Relaxed structures: Sc2In3Ga3N8

In Sc2In3Ga3N8, every Sc atom was replaced by Al or Y. Each began in the structure of Sc2In3Ga3N8, and the atoms and the lattice relaxed within its symmetry.

Sc2In3Ga3N8 (P3m1), relaxed in PBEsol:
{"group": "P3m1", "cell": {"a": 3.392, "c": 21.829}, "sites": [["Ga", "1a", 0, 0, 0.1253], ["Ga", "1a", 0, 0, 0.625], ["Ga", "1c", "2/3", "1/3", 0.5101], ["In", "1a", 0, 0, 0.3843], ["In", "1c", "2/3", "1/3", 0.2494], ["In", "1c", "2/3", "1/3", 0.9996], ["N", "1a", 0, 0, 0.2139], ["N", "1a", 0, 0, 0.4844], ["N", "1a", 0, 0, 0.7133], ["N", "1a", 0, 0, 0.9627], ["N", "1c", "2/3", "1/3", 0.0997], ["N", "1c", "2/3", "1/3", 0.3481], ["N", "1c", "2/3", "1/3", 0.5995], ["N", "1c", "2/3", "1/3", 0.8364], ["Sc", "1a", 0, 0, 0.8672], ["Sc", "1c", "2/3", "1/3", 0.7413]]}

Al2In3Ga3N8 (P3m1), relaxed in r2SCAN:
{"group": "P3m1", "cell": {"a": 3.291, "c": 21.587}, "sites": [["Al", "1a", 0, 0, 0.8633], ["Al", "1c", "2/3", "1/3", 0.7505], ["Ga", "1a", 0, 0, 0.1186], ["Ga", "1a", 0, 0, 0.6347], ["Ga", "1c", "2/3", "1/3", 0.5163], ["In", "1a", 0, 0, 0.3872], ["In", "1c", "2/3", "1/3", 0.2475], ["In", "1c", "2/3", "1/3", 0.9897], ["N", "1a", 0, 0, 0.2078], ["N", "1a", 0, 0, 0.4882], ["N", "1a", 0, 0, 0.7251], ["N", "1a", 0, 0, 0.9496], ["N", "1c", "2/3", "1/3", 0.0906], ["N", "1c", "2/3", "1/3", 0.3469], ["N", "1c", "2/3", "1/3", 0.6065], ["N", "1c", "2/3", "1/3", 0.8375]]}

Al2In3Ga3N8 (P3m1), relaxed in PBEsol:
{"group": "P3m1", "cell": {"a": 3.289, "c": 21.565}, "sites": [["Al", "1a", 0, 0, 0.8633], ["Al", "1c", "2/3", "1/3", 0.7503], ["Ga", "1a", 0, 0, 0.1186], ["Ga", "1a", 0, 0, 0.6345], ["Ga", "1c", "2/3", "1/3", 0.5159], ["In", "1a", 0, 0, 0.3871], ["In", "1c", "2/3", "1/3", 0.2476], ["In", "1c", "2/3", "1/3", 0.99], ["N", "1a", 0, 0, 0.208], ["N", "1a", 0, 0, 0.488], ["N", "1a", 0, 0, 0.725], ["N", "1a", 0, 0, 0.95], ["N", "1c", "2/3", "1/3", 0.0908], ["N", "1c", "2/3", "1/3", 0.3468], ["N", "1c", "2/3", "1/3", 0.6064], ["N", "1c", "2/3", "1/3", 0.8376]]}

Y2In3Ga3N8 (P3m1), relaxed in PBEsol:
{"group": "P3m1", "cell": {"a": 3.453, "c": 22.451}, "sites": [["Ga", "1a", 0, 0, 0.1329], ["Ga", "1a", 0, 0, 0.6134], ["Ga", "1c", "2/3", "1/3", 0.5028], ["In", "1a", 0, 0, 0.3814], ["In", "1c", "2/3", "1/3", 0.0117], ["In", "1c", "2/3", "1/3", 0.2518], ["N", "1a", 0, 0, 0.2191], ["N", "1a", 0, 0, 0.4785], ["N", "1a", 0, 0, 0.6987], ["N", "1a", 0, 0, 0.9767], ["N", "1c", "2/3", "1/3", 0.1088], ["N", "1c", "2/3", "1/3", 0.3479], ["N", "1c", "2/3", "1/3", 0.5896], ["N", "1c", "2/3", "1/3", 0.8361], ["Y", "1a", 0, 0, 0.8756], ["Y", "1c", "2/3", "1/3", 0.7351]]}

Y2In3Ga3N8 (P3m1), held on the lattice of Sc2In3Ga3N8, relaxed in r2SCAN:
{"group": "P3m1", "cell": {"a": 3.4, "c": 21.895}, "sites": [["Ga", "1a", 0, 0, 0.1329], ["Ga", "1a", 0, 0, 0.6118], ["Ga", "1c", "2/3", "1/3", 0.5021], ["In", "1a", 0, 0, 0.3813], ["In", "1c", "2/3", "1/3", 0.0124], ["In", "1c", "2/3", "1/3", 0.2516], ["N", "1a", 0, 0, 0.2194], ["N", "1a", 0, 0, 0.479], ["N", "1a", 0, 0, 0.6976], ["N", "1a", 0, 0, 0.978], ["N", "1c", "2/3", "1/3", 0.11], ["N", "1c", "2/3", "1/3", 0.3482], ["N", "1c", "2/3", "1/3", 0.5893], ["N", "1c", "2/3", "1/3", 0.8361], ["Y", "1a", 0, 0, 0.8762], ["Y", "1c", "2/3", "1/3", 0.7342]]}

Y2In3Ga3N8 (P3m1), held on the lattice of Sc2In3Ga3N8, relaxed in PBEsol:
{"group": "P3m1", "cell": {"a": 3.392, "c": 21.829}, "sites": [["Ga", "1a", 0, 0, 0.1322], ["Ga", "1a", 0, 0, 0.6122], ["Ga", "1c", "2/3", "1/3", 0.5022], ["In", "1a", 0, 0, 0.3814], ["In", "1c", "2/3", "1/3", 0.0118], ["In", "1c", "2/3", "1/3", 0.2516], ["N", "1a", 0, 0, 0.2192], ["N", "1a", 0, 0, 0.4792], ["N", "1a", 0, 0, 0.6984], ["N", "1a", 0, 0, 0.9774], ["N", "1c", "2/3", "1/3", 0.1094], ["N", "1c", "2/3", "1/3", 0.3482], ["N", "1c", "2/3", "1/3", 0.5898], ["N", "1c", "2/3", "1/3", 0.8362], ["Y", "1a", 0, 0, 0.876], ["Y", "1c", "2/3", "1/3", 0.7348]]}
